Ta2SiP (P4mm)

This crystal was built from W2SiP (P4mm) by replacing W by Ta.

Method
We optimised the atoms and lattice with plane-wave r2SCAN in our DFT code, keeping the symmetry. For comparison we relaxed it with the hybrid HSE06 (our DFT code).

Computing times, on virtual CPUs of a shared AMD EPYC server
Method | k-points | One run
r2SCAN (our DFT code) | 12×12×7 | 41 s on 1 CPU
r2SCAN-L (VASP) | 12×12×7 | not given
r2SCAN+D3(BJ)-ATM (our DFT code) | 12×12×7 | 20 s on 1 CPU
HSE12s (our DFT code) | 10×10×6 | 55 s on 2 CPUs
HSE06 (our DFT code) | 10×10×6 | 48 s on 2 CPUs
RPA@r2SCAN (VASP) | n/a | not given
One run is the wall time to compute the 4-atom cell from scratch, at fixed geometry with those k-points, plus any analysis of its bands, orbitals and charges, which differs between methods. The RPA's time for a cell covers about twenty starts of its program, on the primitive cell and several k-meshes, which count as one run.

The formation energy's elemental references include orthorhombic P. The plasma energy is the unscreened one, from the bands' slopes on the Fermi surface, which was sampled on a fine grid of its own, and not on the k-mesh. It is not the plasmon's energy, which is shifted by transitions between bands. Among metals that have been measured, Drude fits to optical data mostly come within 10% of such values for simple and noble metals. They are up to about 40% lower for transition metals and their compounds, and lower still for strongly correlated ones. The mean over directions is a root mean square, and can be far from the value in any one direction: here the values in the basal plane and along c differ by a factor of up to 1.8. Spin-orbit coupling can matter with Ta: in tests on metals with 5d elements, it lowered the plasma energy by 5% typically and 17% at most. The resistivity is only the part that phonons cause in a perfect, ordered crystal, by the Boltzmann equation with harmonic phonons and no thermal expansion. ABINIT's is scaled to our DFT code's PBEsol plasma energy. In tests, half of 74 compounds measured 1.1 to 2 times r2SCAN's value, or 1.2 to 2.1 times PBEsol's, in part from their defects. A quarter measured more, carbides often several times as much, and a few about a third less than was computed. Spin-orbit coupling is left out, and can matter with Ta: in tests with Ta, W, Re, Ir and Pt, leaving it out put the resistivity 4 to 36% low. The mean over directions is the inverse of the mean conductivity, and is near a polycrystal's value. HSE06 tends to make a metal's bands too wide and its moments too large, so a GGA is often nearer to measurement.

Structure
Tetragonal, P4mm (No. 99), with a = 3.369 Å, c = 5.478 Å
Si 1a (0, 0, 0.516)
P 1b (1/2, 1/2, 0.822)
Ta 1a (0, 0, 0.004), 1b (1/2, 1/2, 0.325)

Stability
At 0 K, r2SCAN finds no imaginary vibration in a supercell of 128 atoms. The RPA's numerical error is about 5 meV per atom in a crystal with a clear gap and 15 in one without, or at times three times that, so it doesn't resolve smaller differences. In RPA@r2SCAN (VASP), at the r2SCAN geometry, this crystal's formation energy from the elements is −0.465 eV/atom.

Properties
Method | Formation energy (eV/atom) | Volume per atom (Å³) | Resistivity from phonons at 300 K (mean over directions), in μΩ cm | Drude plasma energy (mean over directions), in eV
r2SCAN | −0.475 | 15.54 | 29.0 | 4.50
HSE06 | −0.538 | 15.43 | n/a | n/a

It has no band gap in r2SCAN, and the states at the Fermi level are mainly Ta d. It has none in HSE12s or HSE06 either.